Relaxed structures: Ti2SiMoC4

One point defect at a time was put into Ti2SiMoC4: Ti vacancy (site 2 of 4); Mo vacancy (site 1 of 2); Ti-on-Mo antisite (site 2 of 2). The perfect cell has 48 atoms. Its lattice was held, and the atoms relaxed.

A neutral Ti vacancy (site 2 of 4) in Ti2SiMoC4 (P3m1), 48-atom cell, relaxed in r2SCAN:
{"group": "P31m", "cell": {"a": 5.592, "c": 21.823}, "sites": [["C", "1a", 0, 0, 0.2607], ["C", "1a", 0, 0, 0.5052], ["C", "1a", 0, 0, 0.749], ["C", "1a", 0, 0, 0.9815], ["C", "2b", "1/3", "2/3", 0.0001], ["C", "2b", "1/3", "2/3", 0.2602], ["C", "2b", "1/3", "2/3", 0.5057], ["C", "2b", "1/3", "2/3", 0.7448], ["C", "3c", 0, 0.3323, 0.6181], ["C", "3c", 0, 0.3579, 0.1341], ["C", "3c", 0, 0.6586, 0.8727], ["C", "3c", 0, 0.6667, 0.3745], ["Mo", "3c", 0, 0.6576, 0.9613], ["Mo", "3c", 0, 0.6663, 0.4678], ["Si", "1a", 0, 0, 0.3445], ["Si", "1a", 0, 0, 0.5948], ["Si", "2b", "1/3", "2/3", 0.3443], ["Si", "2b", "1/3", "2/3", 0.5954], ["Ti", "1a", 0, 0, 0.8448], ["Ti", "2b", "1/3", "2/3", 0.0997], ["Ti", "2b", "1/3", "2/3", 0.8377], ["Ti", "3c", 0, 0.3301, 0.7152], ["Ti", "3c", 0, 0.3325, 0.2238]]}

A neutral Ti vacancy (site 2 of 4) in Ti2SiMoC4 (P3m1), 48-atom cell, relaxed in PBEsol:
{"group": "P31m", "cell": {"a": 5.558, "c": 21.738}, "sites": [["C", "1a", 0, 0, 0.0189], ["C", "1a", 0, 0, 0.2496], ["C", "1a", 0, 0, 0.495], ["C", "1a", 0, 0, 0.7395], ["C", "2b", "1/3", "2/3", 0.2553], ["C", "2b", "1/3", "2/3", 0.494], ["C", "2b", "1/3", "2/3", 0.7411], ["C", "2b", "1/3", "2/3", 0.9988], ["C", "3c", 0, 0.3339, 0.6257], ["C", "3c", 0, 0.3434, 0.127], ["C", "3c", 0, 0.652, 0.8671], ["C", "3c", 0, 0.668, 0.3813], ["Mo", "3c", 0, 0.3342, 0.5324], ["Mo", "3c", 0, 0.3444, 0.0385], ["Si", "1a", 0, 0, 0.4047], ["Si", "1a", 0, 0, 0.6551], ["Si", "2b", "1/3", "2/3", 0.4037], ["Si", "2b", "1/3", "2/3", 0.6561], ["Ti", "1a", 0, 0, 0.154], ["Ti", "2b", "1/3", "2/3", 0.1627], ["Ti", "2b", "1/3", "2/3", 0.9001], ["Ti", "3c", 0, 0.6688, 0.7772], ["Ti", "3c", 0, 0.6709, 0.2844]]}

A neutral Mo vacancy (site 1 of 2) in Ti2SiMoC4 (P3m1), 48-atom cell, relaxed in r2SCAN:
{"group": "P31m", "cell": {"a": 5.592, "c": 21.823}, "sites": [["C", "1a", 0, 0, 0.3686], ["C", "1a", 0, 0, 0.8744], ["C", "2b", "1/3", "2/3", 0.3721], ["C", "2b", "1/3", "2/3", 0.8744], ["C", "3c", 0, 0.3334, 0.0006], ["C", "3c", 0, 0.3335, 0.7464], ["C", "3c", 0, 0.3344, 0.2584], ["C", "3c", 0, 0.3863, 0.5065], ["C", "3c", 0, 0.6661, 0.1306], ["C", "3c", 0, 0.6693, 0.6175], ["Mo", "1a", 0, 0, 0.9637], ["Mo", "2b", "1/3", "2/3", 0.4666], ["Mo", "2b", "1/3", "2/3", 0.9637], ["Si", "3c", 0, 0.3252, 0.3458], ["Si", "3c", 0, 0.3342, 0.5935], ["Ti", "3c", 0, 0.333, 0.0983], ["Ti", "3c", 0, 0.3333, 0.8404], ["Ti", "3c", 0, 0.667, 0.224], ["Ti", "3c", 0, 0.6677, 0.7143]]}

A neutral Mo vacancy (site 1 of 2) in Ti2SiMoC4 (P3m1), 48-atom cell, relaxed in PBEsol:
{"group": "P31m", "cell": {"a": 5.558, "c": 21.738}, "sites": [["C", "1a", 0, 0, 0.1256], ["C", "1a", 0, 0, 0.631], ["C", "2b", "1/3", "2/3", 0.1256], ["C", "2b", "1/3", "2/3", 0.628], ["C", "3c", 0, 0.331, 0.3821], ["C", "3c", 0, 0.3341, 0.8695], ["C", "3c", 0, 0.6149, 0.4933], ["C", "3c", 0, 0.6657, 0.7418], ["C", "3c", 0, 0.6664, 0.2534], ["C", "3c", 0, 0.6666, 0.9992], ["Mo", "1a", 0, 0, 0.0364], ["Mo", "2b", "1/3", "2/3", 0.0365], ["Mo", "2b", "1/3", "2/3", 0.5336], ["Si", "3c", 0, 0.6658, 0.4058], ["Si", "3c", 0, 0.6732, 0.6542], ["Ti", "3c", 0, 0.3323, 0.2855], ["Ti", "3c", 0, 0.333, 0.7766], ["Ti", "3c", 0, 0.6667, 0.1598], ["Ti", "3c", 0, 0.6671, 0.9021]]}

A neutral Ti-on-Mo antisite (site 2 of 2) in Ti2SiMoC4 (P3m1), 48-atom cell, relaxed in r2SCAN:
{"group": "P31m", "cell": {"a": 5.592, "c": 21.823}, "sites": [["C", "1a", 0, 0, 0.3717], ["C", "1a", 0, 0, 0.8738], ["C", "2b", "1/3", "2/3", 0.3717], ["C", "2b", "1/3", "2/3", 0.8756], ["C", "3c", 0, 0.3329, 0.7473], ["C", "3c", 0, 0.3333, 0.2572], ["C", "3c", 0, 0.3334, 0.505], ["C", "3c", 0, 0.3399, 0.9998], ["C", "3c", 0, 0.6667, 0.6182], ["C", "3c", 0, 0.6676, 0.13], ["Mo", "1a", 0, 0, 0.4668], ["Mo", "2b", "1/3", "2/3", 0.4668], ["Mo", "2b", "1/3", "2/3", 0.9651], ["Si", "3c", 0, 0.3333, 0.3431], ["Si", "3c", 0, 0.3333, 0.595], ["Ti", "1a", 0, 0, 0.967], ["Ti", "3c", 0, 0.3314, 0.8419], ["Ti", "3c", 0, 0.334, 0.0969], ["Ti", "3c", 0, 0.6666, 0.7158], ["Ti", "3c", 0, 0.6667, 0.2225]]}

A neutral Ti-on-Mo antisite (site 2 of 2) in Ti2SiMoC4 (P3m1), 48-atom cell, relaxed in PBEsol:
{"group": "P31m", "cell": {"a": 5.558, "c": 21.738}, "sites": [["C", "1a", 0, 0, 0.1258], ["C", "1a", 0, 0, 0.628], ["C", "2b", "1/3", "2/3", 0.1245], ["C", "2b", "1/3", "2/3", 0.628], ["C", "3c", 0, 0.3326, 0.8703], ["C", "3c", 0, 0.3333, 0.3813], ["C", "3c", 0, 0.66, 0.0002], ["C", "3c", 0, 0.6666, 0.4948], ["C", "3c", 0, 0.6667, 0.7431], ["C", "3c", 0, 0.6674, 0.2525], ["Mo", "1a", 0, 0, 0.5334], ["Mo", "2b", "1/3", "2/3", 0.0352], ["Mo", "2b", "1/3", "2/3", 0.5334], ["Si", "3c", 0, 0.6667, 0.4042], ["Si", "3c", 0, 0.6667, 0.6568], ["Ti", "1a", 0, 0, 0.0333], ["Ti", "3c", 0, 0.3334, 0.7781], ["Ti", "3c", 0, 0.3336, 0.2839], ["Ti", "3c", 0, 0.6665, 0.9036], ["Ti", "3c", 0, 0.669, 0.1583]]}
